Relaxed structures: Ca2Ir2In

Superlattices of Ca2Ir2In and Ca2Pd2In were built with (001) interfaces. Each has n planes of Ir and then n of Pd, and n was varied. Indices refer to the conventional cell of the ordered crystal (Immm). Each stands free: its atoms and lattice relaxed, so the two kinds of layer share one in-plane lattice. The two pure crystals are given unstrained, in the same structure.

Ca2PdIrIn (Pmmm), 1 + 1 superlattice, relaxed in PBEsol (VASP):
{"group": "Pmmm", "cell": {"a": 4.335, "b": 5.819, "c": 8.706}, "sites": [["Ca", "2q", 0, 0, 0.3031], ["Ca", "2t", 0.5, 0.5, 0.2075], ["In", "1b", 0.5, 0, 0], ["In", "1g", 0, 0.5, 0.5], ["Ir", "2p", 0.5, 0.2136, 0.5], ["Pd", "2m", 0, 0.2661, 0]]}

Ca2PdIrIn (Pmmn), 2 + 2 superlattice, relaxed in PBEsol (VASP):
{"group": "Pmmn", "origin": 2, "cell": {"a": 4.329, "b": 5.817, "c": 17.451}, "sites": [["Ca", "2a", 0.25, 0.25, 0.0217], ["Ca", "2a", 0.25, 0.25, 0.2213], ["Ca", "2a", 0.25, 0.25, 0.527], ["Ca", "2a", 0.25, 0.25, 0.7309], ["In", "2b", 0.25, 0.75, 0.1236], ["In", "2b", 0.25, 0.75, 0.6263], ["Ir", "4e", 0.25, 0.5361, 0.8753], ["Pd", "4e", 0.25, 0.5158, 0.3748]]}

Ca2Pd2In (Immm), relaxed in PBEsol (VASP):
{"group": "Immm", "cell": {"a": 4.445, "b": 5.793, "c": 8.693}, "sites": [["Ca", "4i", 0, 0, 0.3002], ["In", "2b", 0, 0.5, 0.5], ["Pd", "4g", 0, 0.265, 0]]}
